Relaxed structures from a DFT study of Si (Fd-3m) with Bi on 0.463% of the Si sites (2.3×10²⁰ cm⁻³); periodic array of neutral dopants, at the undoped r2SCAN lattice

They can include metastable forms, forms that only their symmetry keeps from distorting, and reference structures, such as a clean host or a free molecule. Many lattices were held, and may come from another functional.

A doped cell (1 Bi and 215 Si atoms), relaxed in r2SCAN on the undoped crystal's lattice:
216
Lattice="16.333 0 0 0 16.333 0 0 0 16.333" pbc="T T T"
Si 0.635 0.669 0.726
Si 6.17 0.692 0.726
Si 11.569 0.681 0.683
Si 3.414 3.448 0.726
Si 8.851 3.406 0.683
Si 14.284 3.405 0.683
Si 0.678 6.132 0.683
Si 6.128 6.129 0.683
Si 11.568 6.127 0.683
Si 3.403 8.847 0.683
Si 8.849 8.846 0.683
Si 14.29 8.848 0.683
Si 0.678 11.565 0.683
Si 6.128 11.562 0.683
Si 11.57 11.567 0.683
Si 3.391 14.246 0.726
Si 8.854 14.289 0.683
Si 14.287 14.289 0.683
Si 10.211 2.042 2.044
Si 7.486 4.764 2.042
Si 12.927 4.767 2.045
Si 4.764 7.489 2.044
Si 10.208 7.486 2.043
Si 15.649 7.49 2.045
Si 2.041 10.205 2.044
Si 7.489 10.205 2.045
Si 12.93 10.208 2.043
Si 10.212 12.927 2.045
Si 15.652 12.93 2.042
Si 12.927 15.652 2.044
Si 4.762 2.04 2.054
Si 15.624 2.048 2.07
Si 2.036 4.792 2.07
Si 4.77 12.902 2.07
Si 7.515 15.646 2.07
Si 2.043 15.654 2.054
Si 3.403 0.681 3.415
Si 8.864 0.684 3.42
Si 14.275 0.678 3.42
Si 0.678 3.405 3.41
Si 6.128 3.406 3.407
Si 11.568 3.405 3.405
Si 3.406 6.142 3.42
Si 8.847 6.125 3.403
Si 14.291 6.125 3.403
Si 0.679 8.848 3.405
Si 6.127 8.846 3.405
Si 11.569 8.847 3.404
Si 3.4 11.552 3.42
Si 8.848 11.569 3.403
Si 14.291 11.569 3.403
Si 0.678 14.289 3.407
Si 6.128 14.289 3.41
Si 11.57 14.289 3.405
Si 2.039 2.044 4.769
Si 7.488 2.042 4.767
Si 12.923 2.044 4.771
Si 4.764 4.766 4.767
Si 10.208 4.766 4.764
Si 15.649 4.767 4.767
Si 2.039 7.493 4.771
Si 7.488 7.486 4.764
Si 12.93 7.486 4.764
Si 4.767 10.201 4.771
Si 10.208 10.208 4.764
Si 15.651 10.208 4.764
Si 2.041 12.928 4.767
Si 7.489 12.927 4.767
Si 12.93 12.929 4.764
Si 4.766 15.65 4.769
Si 10.215 15.65 4.771
Si 15.65 15.652 4.767
Si 0.678 0.681 6.125
Si 6.127 0.681 6.125
Si 11.569 0.681 6.125
Si 3.403 3.405 6.125
Si 8.849 3.405 6.124
Si 14.29 3.405 6.126
Si 0.679 6.127 6.126
Si 6.127 6.127 6.124
Si 11.569 6.126 6.125
Si 3.403 8.847 6.125
Si 8.848 8.847 6.125
Si 14.291 8.847 6.125
Si 0.679 11.567 6.124
Si 6.127 11.567 6.126
Si 11.569 11.568 6.125
Si 3.403 14.289 6.125
Si 8.849 14.289 6.126
Si 14.29 14.289 6.124
Si 4.766 2.044 7.481
Si 10.215 2.044 7.479
Si 15.65 2.042 7.483
Si 2.041 4.766 7.483
Si 7.489 4.767 7.482
Si 12.93 4.766 7.486
Si 4.767 7.493 7.479
Si 10.208 7.486 7.486
Si 15.651 7.486 7.486
Si 2.039 10.201 7.479
Si 7.488 10.208 7.486
Si 12.93 10.208 7.486
Si 4.764 12.928 7.483
Si 10.208 12.929 7.486
Si 15.649 12.927 7.482
Si 2.039 15.65 7.481
Si 12.923 15.65 7.479
Si 7.488 15.652 7.483
Si 3.403 0.681 8.835
Si 8.864 0.678 8.83
Si 14.275 0.684 8.83
Si 0.678 3.406 8.843
Si 6.128 3.405 8.84
Si 11.57 3.405 8.845
Si 3.4 6.142 8.83
Si 8.848 6.125 8.846
Si 14.291 6.125 8.847
Si 0.679 8.846 8.845
Si 6.127 8.848 8.845
Si 11.569 8.847 8.846
Si 3.406 11.552 8.83
Si 8.847 11.569 8.847
Si 14.291 11.569 8.846
Si 0.678 14.289 8.84
Si 6.128 14.289 8.843
Si 11.568 14.289 8.845
Si 2.043 2.04 10.195
Si 7.515 2.048 10.18
Si 12.927 2.042 10.206
Si 4.77 4.792 10.18
Si 10.212 4.767 10.205
Si 15.652 4.764 10.208
Si 2.041 7.489 10.206
Si 7.489 7.49 10.205
Si 12.93 7.486 10.206
Si 4.764 10.205 10.206
Si 10.208 10.208 10.206
Si 15.649 10.205 10.205
Si 2.036 12.902 10.18
Si 7.486 12.93 10.208
Si 12.927 12.927 10.205
Si 15.624 15.646 10.18
Si 4.762 15.654 10.195
Si 10.211 15.652 10.206
Si 0.635 0.692 11.524
Si 6.17 0.669 11.524
Si 3.391 3.448 11.524
Si 3.414 14.246 11.524
Si 11.569 0.681 11.567
Si 8.854 3.405 11.567
Si 14.287 3.406 11.566
Si 0.678 6.129 11.566
Si 6.128 6.132 11.567
Si 11.57 6.127 11.567
Si 3.403 8.847 11.567
Si 8.849 8.848 11.567
Si 14.29 8.846 11.567
Si 0.678 11.562 11.567
Si 6.128 11.565 11.566
Si 11.568 11.567 11.567
Si 8.851 14.289 11.566
Si 14.284 14.289 11.567
Si 4.92 2.197 12.775
Si 1.886 15.497 12.775
Si 10.213 2.044 12.928
Si 15.64 2.04 12.932
Si 2.043 4.777 12.932
Si 7.515 4.792 12.924
Si 12.927 4.766 12.93
Si 4.766 7.491 12.928
Si 10.215 7.493 12.928
Si 15.65 7.489 12.93
Si 2.039 10.203 12.928
Si 7.488 10.205 12.93
Si 12.923 10.201 12.928
Si 4.762 12.918 12.932
Si 10.211 12.928 12.93
Si 15.624 12.902 12.924
Si 12.925 15.65 12.928
Si 7.499 15.654 12.932
Bi 3.403 0.681 14.291
Si 8.859 0.681 14.291
Si 14.279 0.681 14.291
Si 0.635 3.448 14.28
Si 6.17 3.448 14.303
Si 11.569 3.405 14.291
Si 3.403 6.137 14.291
Si 8.864 6.142 14.294
Si 14.275 6.142 14.288
Si 0.678 8.847 14.291
Si 6.127 8.847 14.291
Si 11.569 8.847 14.291
Si 3.403 11.557 14.291
Si 8.864 11.552 14.288
Si 14.275 11.552 14.294
Si 0.635 14.246 14.303
Si 6.17 14.246 14.28
Si 11.569 14.289 14.291
Si 7.499 2.04 15.651
Si 12.925 2.044 15.655
Si 4.762 4.777 15.651
Si 10.211 4.766 15.653
Si 15.624 4.792 15.659
Si 2.039 7.491 15.655
Si 7.488 7.489 15.653
Si 12.923 7.493 15.655
Si 4.766 10.203 15.655
Si 10.215 10.201 15.655
Si 15.65 10.205 15.653
Si 2.043 12.918 15.651
Si 7.515 12.902 15.659
Si 12.927 12.928 15.653
Si 10.213 15.65 15.655
Si 15.64 15.654 15.651
Si 1.886 2.197 15.808
Si 4.92 15.497 15.808
